Relaxed structures: K2ThF6

One point defect at a time was put into K2ThF6: F vacancy (10-fold site); F vacancy (1-fold site); K vacancy. The perfect cell has 27 atoms. Its lattice was held, and the atoms relaxed.

K2ThF6 (P-62m), relaxed in r2SCAN:
{"group": "P-62m", "cell": {"a": 6.561, "c": 3.818}, "sites": [["F", "3f", 0, 0.3494, 0], ["F", "3g", 0, 0.7702, 0.5], ["K", "2d", "1/3", "2/3", 0.5], ["Th", "1a", 0, 0, 0]]}

A neutral F vacancy (10-fold site) in K2ThF6 (P-62m), 27-atom cell, spin-polarized, relaxed in r2SCAN:
26
Lattice="-3.2805 5.6819 3.8183 -3.2805 -5.6819 3.8183 6.5609 0 3.8183" pbc="T T T"
F 0.761 -1.313 1.91
F -1.5 0 1.916
F 0.761 1.313 1.91
F -1.145 -1.992 3.817
Th -0.003 0 3.818
F 2.296 0 3.812
F -1.145 1.992 3.817
K 0.018 -3.805 5.726
K -3.273 -1.888 5.735
K 3.283 -1.887 5.725
F 0.756 -1.314 5.724
F -1.5 0 5.718
F 0.756 1.314 5.724
K -3.273 1.888 5.735
K 3.283 1.887 5.725
K 0.018 3.805 5.726
F 2.088 -3.733 7.596
Th -6.544 0 7.63
F -4.237 0 7.635
Th 0.017 0 7.642
F 2.32 0 7.644
F 2.088 3.733 7.596
F -1.187 -1.95 7.678
F -1.187 1.95 7.678
F 0.746 -1.308 9.547
F 0.746 1.308 9.547

A neutral F vacancy (10-fold site) in K2ThF6 (P-62m), 27-atom cell, spin-polarized, relaxed in PBEsol:
26
Lattice="-3.2777 5.6771 3.7994 -3.2777 -5.6771 3.7994 6.5554 0 3.7994" pbc="T T T"
F 0.76 -1.31 1.901
F -1.496 0 1.909
F 0.76 1.31 1.901
F -1.136 -1.979 3.796
Th -0.003 0 3.798
F 2.278 0 3.795
F -1.136 1.979 3.796
K 0.022 -3.807 5.699
K -3.27 -1.884 5.715
K 3.282 -1.885 5.692
F 0.758 -1.311 5.694
F -1.494 0 5.686
F 0.758 1.311 5.694
K -3.27 1.884 5.715
K 3.282 1.885 5.692
K 0.022 3.807 5.699
F 2.092 -3.748 7.561
F -1.179 -1.928 7.638
Th -6.536 0 7.602
F -4.248 0 7.591
Th 0.024 0 7.593
F 2.309 0 7.609
F -1.179 1.928 7.638
F 2.092 3.748 7.561
F 0.728 -1.299 9.499
F 0.728 1.299 9.499

A neutral K vacancy in K2ThF6 (P-62m), 27-atom cell, spin-polarized, relaxed in r2SCAN:
{"group": "R3", "cell": {"a": 11.364, "c": 11.455}, "sites": [["F", "9b", 0.0646, 0.2508, 0.1697], ["F", "9b", 0.0715, 0.2489, 0.8363], ["F", "9b", 0.0747, 0.4886, 0.1576], ["F", "9b", 0.196, 0.7645, 0.6629], ["F", "9b", 0.2059, 0.7795, 0.0095], ["F", "9b", 0.2092, 0.1123, 0.6586], ["K", "3a", 0, 0, 0.4813], ["K", "3a", 0, 0, 0.8593], ["K", "9b", 0.0002, 0.6775, 0.1704], ["Th", "9b", 0.0067, 0.3481, 0.3325]]}

A neutral K vacancy in K2ThF6 (P-62m), 27-atom cell, spin-polarized, relaxed in PBEsol:
{"group": "R3", "cell": {"a": 11.354, "c": 11.398}, "sites": [["F", "9b", 0.0629, 0.25, 0.5035], ["F", "9b", 0.0713, 0.2486, 0.1685], ["F", "9b", 0.0749, 0.488, 0.4918], ["F", "9b", 0.1978, 0.7659, 0.9958], ["F", "9b", 0.2048, 0.779, 0.3432], ["F", "9b", 0.213, 0.1126, 0.9915], ["K", "3a", 0, 0, 0.1933], ["K", "3a", 0, 0, 0.8127], ["K", "9b", 0.0008, 0.6794, 0.5043], ["Th", "9b", 0.0038, 0.3441, 0.666]]}
